Relaxed structures: Ta2NbPS10

Hydrostatic pressure was applied to Ta2NbPS10. The atoms and the lattice relaxed at each pressure.

Ta2NbPS10 (Pmm2), at 0.5 GPa, relaxed in PBEsol (doubtful: the cell's symmetry or starting geometry may have kept it from a lower structure):
{"group": "Pmm2", "cell": {"a": 4.517, "b": 8.578, "c": 7.7}, "sites": [["Nb", "1a", 0, 0, 0.4461], ["P", "1b", 0, 0.5, 0.4885], ["S", "1a", 0, 0, 0.1169], ["S", "1b", 0, 0.5, 0.8329], ["S", "1c", 0.5, 0, 0.4377], ["S", "1d", 0.5, 0.5, 0.5969], ["S", "2g", 0, 0.1528, 0.7183], ["S", "2g", 0, 0.2931, 0.3278], ["S", "2h", 0.5, 0.3184, 0.0468], ["Ta", "2g", 0, 0.2571, 0.9847]]}

Ta2NbPS10 (Pmm2), at 1 GPa, relaxed in PBEsol (doubtful: the cell's symmetry or starting geometry may have kept it from a lower structure):
{"group": "Pmm2", "cell": {"a": 4.509, "b": 8.544, "c": 7.69}, "sites": [["Nb", "1a", 0, 0, 0.4449], ["P", "1b", 0, 0.5, 0.4893], ["S", "1a", 0, 0, 0.1162], ["S", "1b", 0, 0.5, 0.8299], ["S", "1c", 0.5, 0, 0.437], ["S", "1d", 0.5, 0.5, 0.5984], ["S", "2g", 0, 0.151, 0.7193], ["S", "2g", 0, 0.2931, 0.3283], ["S", "2h", 0.5, 0.3194, 0.0463], ["Ta", "2g", 0, 0.2577, 0.9853]]}

Ta2NbPS10 (Pmm2), at 1.5 GPa, relaxed in PBEsol (doubtful: the cells may differ in a second way, such as a distortion that only some of them made, so their differences needn't come from the stated change):
{"group": "Pmm2", "cell": {"a": 4.612, "b": 8.051, "c": 7.862}, "sites": [["Nb", "1a", 0, 0, 0.4387], ["P", "1b", 0, 0.5, 0.4897], ["S", "1a", 0, 0, 0.125], ["S", "1b", 0, 0.5, 0.8075], ["S", "1c", 0.5, 0, 0.4449], ["S", "1d", 0.5, 0.5, 0.5806], ["S", "2g", 0, 0.1278, 0.7394], ["S", "2g", 0, 0.2929, 0.3228], ["S", "2h", 0.5, 0.2986, 0.025], ["Ta", "2g", 0, 0.2806, 0.0067]]}
